Relaxed structures: CdHgO2

Films of CdHgO2 with (11-20) faces were cut to different thicknesses. Each has the bulk's composition, and bare surfaces. Indices refer to the conventional cell of the ordered crystal (R-3m). The in-plane lattice was held at the bulk's, and all atoms relaxed.

CdHgO2 (R-3m), relaxed in HSE06 (VASP):
{"group": "R-3m", "cell": {"a": 3.531, "c": 18.713}, "sites": [["Cd", "3b", 0, 0, 0.5], ["Hg", "3a", 0, 0, 0], ["O", "6c", 0, 0, 0.1058]]}

CdHgO2 (R-3m), relaxed in PBEsol (VASP):
{"group": "R-3m", "cell": {"a": 3.492, "c": 18.698}, "sites": [["Cd", "3b", 0, 0, 0.5], ["Hg", "3a", 0, 0, 0], ["O", "6c", 0, 0, 0.1064]]}

CdHgO2 (R-3m), relaxed in SOGGA (VASP):
{"group": "R-3m", "cell": {"a": 3.479, "c": 18.675}, "sites": [["Cd", "3b", 0, 0, 0.5], ["Hg", "3a", 0, 0, 0], ["O", "6c", 0, 0, 0.1063]]}

CdHgO2 (R-3m), relaxed in LDA (SIESTA):
{"group": "R-3m", "cell": {"a": 3.43, "c": 18.527}, "sites": [["Cd", "3b", 0, 0, 0.5], ["Hg", "3a", 0, 0, 0], ["O", "6c", 0, 0, 0.1062]]}

The (11-20) surface of CdHgO2 (R-3m), 3.5 Å film, relaxed in HSE06 (VASP):
8
Lattice="6.5623 -0.0202 0 -1.8824 5.8196 0 0 0 14.7459" pbc="T T F"
O 3.902 1.918 6.391
Hg -0.941 2.91 6.39
O 0.778 3.882 6.391
Cd 3.281 -0.01 7.155
Cd 2.34 2.9 7.591
Hg 0 0 8.356
O 1.719 0.972 8.355
O 2.961 4.828 8.355

The (11-20) surface of CdHgO2 (R-3m), 3.5 Å film, relaxed in PBEsol (VASP):
8
Lattice="6.5505 0 0 -1.8613 5.7543 0 0 0 14.7459" pbc="T T F"
O 3.882 1.929 6.37
Hg -0.931 2.877 6.441
O 0.807 3.826 6.37
Cd 3.275 0 7.119
Cd 2.345 2.877 7.627
Hg 0 0 8.305
O 1.738 0.949 8.376
O 2.951 4.806 8.376

The (11-20) surface of CdHgO2 (R-3m), 3.5 Å film, relaxed in r2SCAN (VASP):
8
Lattice="6.5878 0.006 0 -1.8666 5.7707 0 0 0 14.7459" pbc="T T F"
O 3.907 1.951 6.389
Hg -0.933 2.885 6.435
O 0.814 3.826 6.389
Cd 3.294 0.003 7.082
Cd 2.361 2.888 7.664
Hg 0 0 8.311
O 1.747 0.941 8.357
O 2.974 4.836 8.357

The (11-20) surface of CdHgO2 (R-3m), 3.5 Å film, relaxed in SOGGA (VASP):
8
Lattice="6.541 0.0044 0 -1.8547 5.734 0 0 0 14.7459" pbc="T T F"
O 3.894 1.899 6.359
Hg -0.927 2.867 6.44
O 0.793 3.84 6.359
Cd 3.27 0.002 7.183
Cd 2.343 2.869 7.563
Hg 0 0 8.306
O 1.72 0.973 8.387
O 2.966 4.766 8.387

The (11-20) surface of CdHgO2 (R-3m), 3.5 Å film, relaxed in LDA (SIESTA):
8
Lattice="6.4854 0.0163 0 -1.8285 5.653 0 0 0 14.7459" pbc="T T F"
O 3.855 1.904 6.374
O 0.802 3.765 6.374
Hg -0.914 2.826 6.496
Cd 3.243 0.008 7.131
Cd 2.328 2.835 7.615
Hg 0 0 8.25
O 1.717 0.939 8.372
O 2.94 4.731 8.372

The (11-20) surface of CdHgO2 (R-3m), 5.2 Å film, relaxed in HSE06 (VASP):
12
Lattice="6.5623 -0.0202 0 -1.8824 5.8196 0 0 0 16.4917" pbc="T T F"
Hg -0.941 2.91 6.439
O 3.825 2.044 6.499
O 0.855 3.756 6.499
Cd 3.281 -0.01 6.631
Hg 0 0 8.246
O 1.822 0.737 8.246
Cd 2.34 2.9 8.246
O 2.858 5.063 8.246
Cd 3.281 -0.01 9.861
O 3.825 2.044 9.993
O 0.855 3.756 9.993
Hg -0.941 2.91 10.053

The (11-20) surface of CdHgO2 (R-3m), 5.2 Å film, relaxed in PBEsol (VASP):
12
Lattice="6.5505 0 0 -1.8613 5.7543 0 0 0 16.4917" pbc="T T F"
O 3.798 2.062 6.51
Hg -0.931 2.877 6.519
O 0.891 3.693 6.51
Cd 3.275 0 6.635
Hg 0 0 8.246
O 1.833 0.726 8.246
Cd 2.345 2.877 8.246
O 2.856 5.029 8.246
Cd 3.275 0 9.857
O 3.798 2.062 9.982
Hg -0.931 2.877 9.972
O 0.891 3.693 9.982

The (11-20) surface of CdHgO2 (R-3m), 5.2 Å film, relaxed in r2SCAN (VASP):
12
Lattice="6.5878 0.006 0 -1.8666 5.7707 0 0 0 16.4917" pbc="T T F"
O 3.831 2.069 6.518
Hg -0.933 2.885 6.503
O 0.89 3.708 6.518
Cd 3.294 0.003 6.631
Hg 0 0 8.246
O 1.839 0.725 8.246
Cd 2.361 2.888 8.246
O 2.883 5.052 8.246
Cd 3.294 0.003 9.861
O 3.831 2.069 9.974
Hg -0.933 2.885 9.988
O 0.89 3.708 9.974

The (11-20) surface of CdHgO2 (R-3m), 5.2 Å film, relaxed in SOGGA (VASP):
12
Lattice="6.541 0.0044 0 -1.8547 5.734 0 0 0 16.4917" pbc="T T F"
O 3.794 2.06 6.514
Hg -0.927 2.867 6.532
O 0.893 3.678 6.514
Cd 3.27 0.002 6.64
Hg 0 0 8.246
O 1.829 0.724 8.246
Cd 2.343 2.869 8.246
O 2.857 5.015 8.246
Cd 3.27 0.002 9.852
O 3.794 2.06 9.977
Hg -0.927 2.867 9.959
O 0.893 3.678 9.977

The (11-20) surface of CdHgO2 (R-3m), 5.2 Å film, relaxed in LDA (SIESTA):
12
Lattice="6.4854 0.0163 0 -1.8285 5.653 0 0 0 16.4917" pbc="T T F"
O 3.758 2.051 6.543
O 0.899 3.619 6.543
Hg -0.914 2.826 6.599
Cd 3.243 0.008 6.657
Hg 0 0 8.246
O 1.815 0.708 8.246
Cd 2.328 2.835 8.246
O 2.842 4.961 8.246
Cd 3.243 0.008 9.834
O 3.758 2.051 9.949
Hg -0.914 2.826 9.893
O 0.899 3.619 9.949

The (11-20) surface of CdHgO2 (R-3m), 7.0 Å film, relaxed in HSE06 (VASP):
16
Lattice="6.5623 -0.0202 0 -1.8824 5.8196 0 0 0 18.2376" pbc="T T F"
O 3.822 2.049 6.445
Hg -0.941 2.91 6.398
O 0.858 3.75 6.445
Cd 3.281 -0.01 6.747
Cd 2.34 2.9 8.045
Hg 0 0 8.292
O 1.841 0.709 8.322
O 2.839 5.091 8.322
O 3.78 2.181 9.915
Hg -0.941 2.91 9.946
O 0.9 3.619 9.915
Cd 3.281 -0.01 10.192
Cd 2.34 2.9 11.49
Hg 0 0 11.84
O 1.799 0.84 11.792
O 2.881 4.959 11.792

The (11-20) surface of CdHgO2 (R-3m), 7.0 Å film, relaxed in PBEsol (VASP):
16
Lattice="6.5505 0 0 -1.8613 5.7543 0 0 0 18.2376" pbc="T T F"
O 3.8 2.061 6.457
Hg -0.931 2.877 6.488
O 0.89 3.693 6.457
Cd 3.275 0 6.753
Cd 2.345 2.877 8.069
Hg 0 0 8.33
O 1.856 0.693 8.347
O 2.833 5.061 8.347
O 3.764 2.184 9.891
Hg -0.931 2.877 9.908
O 0.925 3.57 9.891
Cd 3.275 0 10.168
Cd 2.345 2.877 11.484
Hg 0 0 11.749
O 1.82 0.816 11.781
O 2.869 4.938 11.781

The (11-20) surface of CdHgO2 (R-3m), 7.0 Å film, relaxed in r2SCAN (VASP):
16
Lattice="6.5878 0.006 0 -1.8666 5.7707 0 0 0 18.2376" pbc="T T F"
O 3.832 2.07 6.466
Hg -0.933 2.885 6.471
O 0.889 3.707 6.466
Cd 3.294 0.003 6.742
Cd 2.361 2.888 8.075
Hg 0 0 8.316
O 1.861 0.693 8.34
O 2.86 5.084 8.34
O 3.793 2.198 9.898
Hg -0.933 2.885 9.921
O 0.928 3.578 9.898
Cd 3.294 0.003 10.163
Cd 2.361 2.888 11.495
Hg 0 0 11.767
O 1.823 0.822 11.772
O 2.899 4.955 11.772

The (11-20) surface of CdHgO2 (R-3m), 7.0 Å film, relaxed in SOGGA (VASP):
16
Lattice="6.541 0.0044 0 -1.8547 5.734 0 0 0 18.2376" pbc="T T F"
O 3.796 2.058 6.462
Hg -0.927 2.867 6.503
O 0.89 3.68 6.462
Cd 3.27 0.002 6.766
Cd 2.343 2.869 8.071
Hg 0 0 8.342
O 1.853 0.692 8.357
O 2.834 5.047 8.357
O 3.761 2.18 9.881
Hg -0.927 2.867 9.896
O 0.925 3.559 9.881
Cd 3.27 0.002 10.167
Cd 2.343 2.869 11.472
Hg 0 0 11.735
O 1.817 0.813 11.776
O 2.869 4.925 11.776

The (11-20) surface of CdHgO2 (R-3m), 7.0 Å film, relaxed in LDA (SIESTA):
16
Lattice="6.4854 0.0163 0 -1.8285 5.653 0 0 0 18.2376" pbc="T T F"
O 3.763 2.046 6.5
O 0.894 3.623 6.5
Hg -0.914 2.826 6.582
Cd 3.243 0.008 6.795
Cd 2.328 2.835 8.094
Hg 0 0 8.371
O 1.84 0.677 8.378
O 2.817 4.992 8.378
O 3.732 2.165 9.86
Hg -0.914 2.826 9.866
O 0.925 3.504 9.86
Cd 3.243 0.008 10.144
Cd 2.328 2.835 11.442
Hg 0 0 11.656
O 1.808 0.797 11.737
O 2.849 4.873 11.737
